Relaxed structures: NiPt3Si4

The amount of As in NiPt3Si4 was varied, by putting it in place of one Si atom (next to 1 Ni, 5 Pt and 2 Si) in cells of 32, 16 and 8 atoms. In each cell the atoms and the lattice relaxed.

As substituting for Si (next to 1 Ni, 5 Pt and 2 Si) in NiPt3Si4 (Pm), 6.25% As, relaxed in r2SCAN (VASP):
32
Lattice="-5.4917 0 -5.9178 5.5038 0 -5.9291 5.4977 -7.1088 -0.0056" pbc="T T T"
Pt -0.014 -0.97 -10.819
Pt 2.783 -4.451 -10.032
As 6.397 -6.22 -9.278
Si 0.923 -2.67 -9.297
Si 4.535 -4.42 -8.322
Si -0.963 -0.911 -8.316
Pt 2.75 -6.22 -7.699
Pt 8.304 -6.22 -7.677
Pt 2.754 -2.661 -7.704
Ni 5.454 -6.22 -7.06
Ni 5.506 -2.693 -7.119
Ni 0.008 -2.638 -7.113
Si 7.229 -4.452 -6.45
Si 1.715 -4.435 -6.461
Si -3.782 -0.896 -6.456
Si 1.731 -0.88 -6.445
Si 3.766 -6.22 -5.461
Si 9.31 -6.22 -5.481
Si -1.706 -2.666 -5.486
Si 3.792 -2.666 -5.492
Pt -0.02 -4.361 -4.895
Pt 5.521 -4.462 -4.843
Pt 0.023 -0.87 -4.837
Pt 2.793 -4.398 -4.12
Pt -2.705 -0.934 -4.115
Pt 2.777 -0.88 -4.108
Si 6.422 -6.22 -3.374
Si 0.917 -2.662 -3.374
Si 4.592 -4.425 -2.423
Si -0.906 -0.906 -2.418
Pt 2.748 -2.67 -1.78
Ni 5.504 -6.22 -1.188

As substituting for Si (next to 1 Ni, 5 Pt and 2 Si) in NiPt3Si4 (Pm), 6.25% As, relaxed in PBEsol (VASP):
32
Lattice="-5.4579 0 -5.8784 5.4713 0 -5.8909 5.4646 -7.1082 -0.0062" pbc="T T T"
Pt -0.026 -0.969 -10.751
Pt 2.751 -4.45 -9.959
As 6.357 -6.22 -9.234
Si 0.92 -2.669 -9.248
Si 4.514 -4.421 -8.25
Si -0.95 -0.91 -8.244
Pt 2.758 -6.22 -7.666
Pt 2.756 -2.661 -7.669
Pt 8.276 -6.22 -7.65
Ni 5.494 -2.692 -7.056
Ni 5.45 -6.22 -6.998
Ni 0.029 -2.639 -7.05
Si 7.179 -4.454 -6.428
Si 1.701 -4.437 -6.438
Si -3.763 -0.894 -6.431
Si 1.715 -0.877 -6.422
Si 3.737 -6.22 -5.418
Si 9.249 -6.22 -5.438
Si -1.707 -2.662 -5.442
Si 3.757 -2.669 -5.448
Pt -0.033 -4.362 -4.866
Pt 5.47 -4.457 -4.816
Pt 0.006 -0.874 -4.81
Pt 2.758 -4.404 -4.081
Pt -2.706 -0.927 -4.075
Pt 2.744 -0.881 -4.074
Si 6.387 -6.22 -3.367
Si 0.913 -2.662 -3.363
Si 4.567 -4.426 -2.387
Si -0.898 -0.905 -2.381
Pt 2.749 -2.671 -1.785
Ni 5.493 -6.22 -1.164

As substituting for Si (next to 1 Ni, 5 Pt and 2 Si) in NiPt3Si4 (Pm), 12.5% As, relaxed in r2SCAN (VASP):
16
Lattice="-5.5173 3.571 0.003 5.5173 3.571 -0.003 0.0033 -3.571 -5.9365" pbc="T T T"
Si -1.739 0.893 -5.476
Si 3.849 0.893 -5.493
Pt -0.012 -0.812 -4.903
Pt -0.012 2.597 -4.903
Pt 2.804 2.62 -4.128
Pt -2.713 2.736 -4.125
Si 0.923 0.893 -3.373
As 0.902 4.464 -3.371
Si -0.954 2.657 -2.405
Si 4.564 2.699 -2.408
Pt 2.751 0.893 -1.765
Pt -2.716 0.893 -1.741
Ni 0.008 0.893 -1.186
Ni -0.049 4.464 -1.172
Si -3.79 2.672 -0.522
Si 1.727 2.685 -0.525

As substituting for Si (next to 1 Ni, 5 Pt and 2 Si) in NiPt3Si4 (Pm), 12.5% As, relaxed in PBEsol (VASP):
16
Lattice="-5.4839 3.5683 0.004 5.4839 3.5683 -0.004 0.0043 -3.5683 -5.8954" pbc="T T T"
Si -1.744 0.892 -5.431
Si 3.821 0.892 -5.446
Pt -0.027 -0.807 -4.871
Pt -0.027 2.591 -4.871
Pt 2.77 2.622 -4.089
Pt -2.714 2.731 -4.085
Si 0.92 0.892 -3.356
As 0.897 4.46 -3.369
Si -0.942 2.656 -2.368
Si 4.542 2.696 -2.372
Pt -2.68 0.892 -1.751
Pt 2.757 0.892 -1.77
Ni 0.032 0.892 -1.156
Ni -0.02 4.46 -1.15
Si -3.775 2.667 -0.538
Si 1.709 2.685 -0.542

As substituting for Si (next to 1 Ni, 5 Pt and 2 Si) in NiPt3Si4 (Pm), 25% As, relaxed in r2SCAN (VASP):
8
Lattice="0 -3.5728 0 -5.6194 0 -0.0108 -0.0112 0 -5.9477" pbc="T T T"
Si -1.731 -2.68 -5.498
Pt -0.057 -0.893 -4.989
Pt -2.737 -0.893 -4.141
As -4.698 -2.68 -3.388
Si -1 -0.893 -2.393
Pt -2.787 -2.68 -1.728
Ni -0.058 -2.68 -1.19
Si -3.834 -0.893 -0.497

As substituting for Si (next to 1 Ni, 5 Pt and 2 Si) in NiPt3Si4 (Pm), 25% As, relaxed in PBEsol (VASP):
8
Lattice="0 -3.5707 0 -5.574 0 -0.0061 -0.0062 0 -5.9079" pbc="T T T"
Si -1.726 -2.678 -5.452
Pt -0.066 -0.893 -4.949
Pt -2.735 -0.893 -4.103
As -4.661 -2.678 -3.374
Si -0.984 -0.893 -2.354
Pt -2.739 -2.678 -1.739
Ni -0.016 -2.678 -1.158
Si -3.819 -0.893 -0.52
